Relaxed structures: ScNi2Si2

In ScNi2Si2, a fraction x of the Sc atoms was replaced by Hf. Every composition used one cell of 10 atoms with 2 of these sites, and the atoms and the lattice relaxed.

ScNi2Si2 (Fmmm), relaxed in PBEsol (VASP):
{"group": "Fmmm", "cell": {"a": 5.332, "b": 5.34, "c": 9.526}, "sites": [["Ni", "8f", 0.25, 0.25, 0.25], ["Sc", "4a", 0, 0, 0], ["Si", "8i", 0, 0, 0.3789]]}

ScNi2Si2 (Fmmm), relaxed in LDA (Quantum ESPRESSO):
{"group": "Fmmm", "cell": {"a": 5.275, "b": 5.283, "c": 9.453}, "sites": [["Ni", "8f", 0.25, 0.25, 0.25], ["Sc", "4a", 0, 0, 0], ["Si", "8i", 0, 0, 0.3789]]}

HfScNi4Si4 (Cmmm), relaxed in LDA (Quantum ESPRESSO):
{"group": "Cmmm", "cell": {"a": 5.246, "b": 9.489, "c": 5.237}, "sites": [["Hf", "2a", 0, 0, 0], ["Ni", "8m", 0.25, 0.25, 0.2483], ["Sc", "2c", 0, 0.5, 0.5], ["Si", "4i", 0, 0.3803, 0], ["Si", "4j", 0, 0.1204, 0.5]]}

HfNi2Si2 (Fmmm), relaxed in LDA (Quantum ESPRESSO):
{"group": "Fmmm", "cell": {"a": 5.209, "b": 5.211, "c": 9.509}, "sites": [["Hf", "4a", 0, 0, 0], ["Ni", "8f", 0.25, 0.25, 0.25], ["Si", "8i", 0, 0, 0.3804]]}
